Computed properties of Mg5S4Se (R3m)

This crystal was modelled from Cd5S4Se (R3m; itself made from CdS by substitution) by replacing Cd by Mg.

We optimised the atoms and lattice with plane-wave PBE, keeping the symmetry. We then ran the hybrid PBE0+D3(BJ) on the result. For comparison we relaxed it with the machine-learned potential MACE-MPA-0 and r2SCAN+D4.

Computing times, on virtual CPUs of a shared Intel Xeon (Granite Rapids) server
Method | k-points | One run
PBE | 7×7×7 | 2.6 min on 1 CPU
r2SCAN+D4 | 7×7×7 | 75 s on 1 CPU
PBE0+D3(BJ) | 4×4×4 | 3.9 min on 2 CPUs
MACE-MPA-0 | n/a | under 1 s on 1 CPU
One run is the wall time to compute the 10-atom cell from scratch, at fixed geometry with those k-points, plus any analysis of its bands, orbitals and charges, which differs between methods.

The formation energy's elemental references include the S8 molecule.

Band gap (eV): PBE gives 2.66, PBE0+D3(BJ) gives 4.31, r2SCAN+D4 gives 3.46
Formation energy (eV/atom): PBE gives −1.390, MACE-MPA-0 gives −1.379
Volume per atom (Å³): PBE gives 23.84, MACE-MPA-0 gives 24.05, r2SCAN+D4 gives 23.15
Bulk modulus (GPa): MACE-MPA-0 gives 54
Harmonic-mean electron mass (m_e): PBE gives 0.246, r2SCAN+D4 gives 0.267
Harmonic-mean hole mass (m_e): PBE gives 0.72, r2SCAN+D4 gives 0.75

In PBE the gap is direct; the valence edge is mainly Se p; the conduction edge is mainly Mg s and S s.

At 0 K, MACE-MPA-0 finds no imaginary vibration at the zone centre.

The crystal is trigonal (R3m). Its primitive cell in fractional coordinates:
a, b, c = 16.796, 16.796, 16.796 Å; α, β, γ = 13.91°, 13.91°, 13.91°
S 0.0495 0.0495 0.0495
S 0.4483 0.4483 0.4483
S 0.2519 0.2519 0.2519
S 0.6507 0.6507 0.6507
Se 0.8495 0.8495 0.8495
Mg 0 0 0
Mg 0.3988 0.3988 0.3988
Mg 0.7976 0.7976 0.7976
Mg 0.2025 0.2025 0.2025
Mg 0.6012 0.6012 0.6012